Relaxed structures: Ti3Co3GeSi2

Hydrostatic pressure was applied to Ti3Co3GeSi2. The atoms and the lattice relaxed at each pressure.

Ti3Co3GeSi2 (P-62m), relaxed in LDA (CP2K):
{"group": "P-62m", "cell": {"a": 5.929, "c": 3.688}, "sites": [["Co", "3f", 0, 0.7531, 0], ["Ge", "1b", 0, 0, 0.5], ["Si", "2c", "1/3", "2/3", 0], ["Ti", "3g", 0, 0.439, 0.5]]}

Ti3Co3GeSi2 (P-62m), at 3 GPa, relaxed in PBEsol (VASP):
{"group": "P-62m", "cell": {"a": 5.944, "c": 3.719}, "sites": [["Co", "3f", 0, 0.7529, 0], ["Ge", "1b", 0, 0, 0.5], ["Si", "2c", "1/3", "2/3", 0], ["Ti", "3g", 0, 0.441, 0.5]]}

Ti3Co3GeSi2 (P-62m), at 3 GPa, relaxed in PBE (Quantum ESPRESSO):
{"group": "P-62m", "cell": {"a": 6.009, "c": 3.755}, "sites": [["Co", "3f", 0, 0.7519, 0], ["Ge", "1b", 0, 0, 0.5], ["Si", "2c", "1/3", "2/3", 0], ["Ti", "3g", 0, 0.441, 0.5]]}

Ti3Co3GeSi2 (P-62m), at 3 GPa, relaxed in LDA (CP2K):
{"group": "P-62m", "cell": {"a": 5.9, "c": 3.672}, "sites": [["Co", "3f", 0, 0.7533, 0], ["Ge", "1b", 0, 0, 0.5], ["Si", "2c", "1/3", "2/3", 0], ["Ti", "3g", 0, 0.4387, 0.5]]}

Ti3Co3GeSi2 (P-62m), at 6 GPa, relaxed in PBEsol (VASP):
{"group": "P-62m", "cell": {"a": 5.916, "c": 3.703}, "sites": [["Co", "3f", 0, 0.753, 0], ["Ge", "1b", 0, 0, 0.5], ["Si", "2c", "1/3", "2/3", 0], ["Ti", "3g", 0, 0.4407, 0.5]]}

Ti3Co3GeSi2 (P-62m), at 6 GPa, relaxed in PBE (Quantum ESPRESSO):
{"group": "P-62m", "cell": {"a": 5.978, "c": 3.737}, "sites": [["Co", "3f", 0, 0.7521, 0], ["Ge", "1b", 0, 0, 0.5], ["Si", "2c", "1/3", "2/3", 0], ["Ti", "3g", 0, 0.4407, 0.5]]}

Ti3Co3GeSi2 (P-62m), at 6 GPa, relaxed in LDA (CP2K):
{"group": "P-62m", "cell": {"a": 5.874, "c": 3.657}, "sites": [["Co", "3f", 0, 0.7534, 0], ["Ge", "1b", 0, 0, 0.5], ["Si", "2c", "1/3", "2/3", 0], ["Ti", "3g", 0, 0.4385, 0.5]]}

Ti3Co3GeSi2 (P-62m), at 12 GPa, relaxed in PBEsol (VASP):
{"group": "P-62m", "cell": {"a": 5.864, "c": 3.673}, "sites": [["Co", "3f", 0, 0.7533, 0], ["Ge", "1b", 0, 0, 0.5], ["Si", "2c", "1/3", "2/3", 0], ["Ti", "3g", 0, 0.4403, 0.5]]}

Ti3Co3GeSi2 (P-62m), at 12 GPa, relaxed in PBE (Quantum ESPRESSO):
{"group": "P-62m", "cell": {"a": 5.922, "c": 3.705}, "sites": [["Co", "3f", 0, 0.7525, 0], ["Ge", "1b", 0, 0, 0.5], ["Si", "2c", "1/3", "2/3", 0], ["Ti", "3g", 0, 0.4402, 0.5]]}

Ti3Co3GeSi2 (P-62m), at 12 GPa, relaxed in LDA (CP2K):
{"group": "P-62m", "cell": {"a": 5.824, "c": 3.629}, "sites": [["Co", "3f", 0, 0.7536, 0], ["Ge", "1b", 0, 0, 0.5], ["Si", "2c", "1/3", "2/3", 0], ["Ti", "3g", 0, 0.4382, 0.5]]}
